Computed properties of Cd6SeTe5 (P-3m1)

Cd6SeTe5 was modelled from Zn6SeTe5 (P-3m1; itself made from ZnTe by substitution) by replacing Zn by Cd.

How was it computed?
Quantum ESPRESSO relaxed the cell in PBEsol, with GBRV 1.5 ultrasoft PBEsol pseudopotentials, cutoffs of 45 Ry for the orbitals and 360 Ry for the density, and Gaussian smearing of 0.1 eV. A copy was also relaxed with the machine-learned potential PET-MAD-S 1.6.

Computing times, on virtual CPUs of a shared server
Method | k-points | One run
PBEsol (Quantum ESPRESSO) | 8×8×2 | 2.2 min on 8 CPUs
HSE06 (VASP) | 5×5×1 | not given
PET-MAD-S 1.6 | n/a | under 1 s on 1 CPU
One run is the wall time to compute the 12-atom cell from scratch, at fixed geometry with those k-points, plus any analysis of its bands, orbitals and charges, which differs between methods.

A machine-learned potential finds that this structure, once disturbed, distorts and gains at least 50 meV per atom. The density of states is a broadened average over interpolated bands, and can be 20% or more from the value at the Fermi level itself. The orbitals' densities at the program's own Fermi level add up to more than the PBEsol density of states. Two such values in three are over 10% too low, and some by half.

Where are the atoms?
The crystal is trigonal, P-3m1 (No. 164), with a = 4.179 Å, c = 20.831 Å. Its sites are Cd 2d (1/3, 2/3, 0.4148), 2c (0, 0, 0.2442), 2d (2/3, 1/3, 0.0741); Se 1a (0, 0, 0); Te 2d (2/3, 1/3, 0.3301), 2d (1/3, 2/3, 0.1604), 1b (0, 0, 1/2).

What does the calculation predict?
Property | PBEsol | PET-MAD-S 1.6
Formation energy (eV/atom) | −0.280 | −0.447
Volume per atom (Å³) | 26.26 | 27.31
Bulk modulus (GPa) | n/a | 51
Density of states within 0.4 eV of E_F (states/eV per atom) | 0.31 | n/a

It has no band gap in PBEsol, and the states at the Fermi level are mainly Te p.

What is known of its stability?
At 0 K, PET-MAD-S 1.6 finds no imaginary vibration in a supercell of 48 atoms.